Relaxed structures: Zr3Zn

In Zr3Zn, every Zn atom was replaced by Ag or In. Each began in the structure of Zr3Zn, and the atoms and the lattice relaxed within its symmetry.

Zr3Zn (Pm-3n), relaxed in PBEsol (our DFT code):
{"group": "Pm-3n", "cell": {"a": 5.418}, "sites": [["Zn", "2a", 0, 0, 0], ["Zr", "6c", 0, 0.5, 0.25]]}

Zr3Zn (Pm-3n), relaxed in LDA (GPAW):
{"group": "Pm-3n", "cell": {"a": 5.356}, "sites": [["Zn", "2a", 0, 0, 0], ["Zr", "6c", 0, 0.5, 0.25]]}

Zr3Zn (Pm-3n), relaxed in TPSS (VASP):
{"group": "Pm-3n", "cell": {"a": 5.458}, "sites": [["Zn", "2a", 0, 0, 0], ["Zr", "6c", 0, 0.5, 0.25]]}

Zr3Zn (Pm-3n), relaxed in r2SCAN-L (VASP):
{"group": "Pm-3n", "cell": {"a": 5.494}, "sites": [["Zn", "2a", 0, 0, 0], ["Zr", "6c", 0, 0.5, 0.25]]}

Zr3Ag (Pm-3n), relaxed in TPSS (VASP):
{"group": "Pm-3n", "cell": {"a": 5.525}, "sites": [["Ag", "2a", 0, 0, 0], ["Zr", "6c", 0, 0.5, 0.25]]}

Zr3Ag (Pm-3n), relaxed in r2SCAN-L (VASP):
{"group": "Pm-3n", "cell": {"a": 5.561}, "sites": [["Ag", "2a", 0, 0, 0], ["Zr", "6c", 0, 0.5, 0.25]]}

Zr3In (Pm-3n), relaxed in TPSS (VASP):
{"group": "Pm-3n", "cell": {"a": 5.615}, "sites": [["In", "2a", 0, 0, 0], ["Zr", "6c", 0, 0.5, 0.25]]}

Zr3In (Pm-3n), relaxed in r2SCAN-L (VASP):
{"group": "Pm-3n", "cell": {"a": 5.649}, "sites": [["In", "2a", 0, 0, 0], ["Zr", "6c", 0, 0.5, 0.25]]}

Zr3Ag (Pm-3n), held on the lattice of Zr3Zn, relaxed in r2SCAN (our DFT code):
{"group": "Pm-3n", "cell": {"a": 5.486}, "sites": [["Ag", "2a", 0, 0, 0], ["Zr", "6c", 0, 0.5, 0.25]]}

Zr3Ag (Pm-3n), held on the lattice of Zr3Zn, relaxed in PBEsol (our DFT code):
{"group": "Pm-3n", "cell": {"a": 5.418}, "sites": [["Ag", "2a", 0, 0, 0], ["Zr", "6c", 0, 0.5, 0.25]]}

Zr3Ag (Pm-3n), held on the lattice of Zr3Zn, relaxed in TPSS (VASP):
{"group": "Pm-3n", "cell": {"a": 5.457}, "sites": [["Ag", "2a", 0, 0, 0], ["Zr", "6c", 0, 0.5, 0.25]]}

Zr3Ag (Pm-3n), held on the lattice of Zr3Zn, relaxed in r2SCAN-L (VASP):
{"group": "Pm-3n", "cell": {"a": 5.494}, "sites": [["Ag", "2a", 0, 0, 0], ["Zr", "6c", 0, 0.5, 0.25]]}
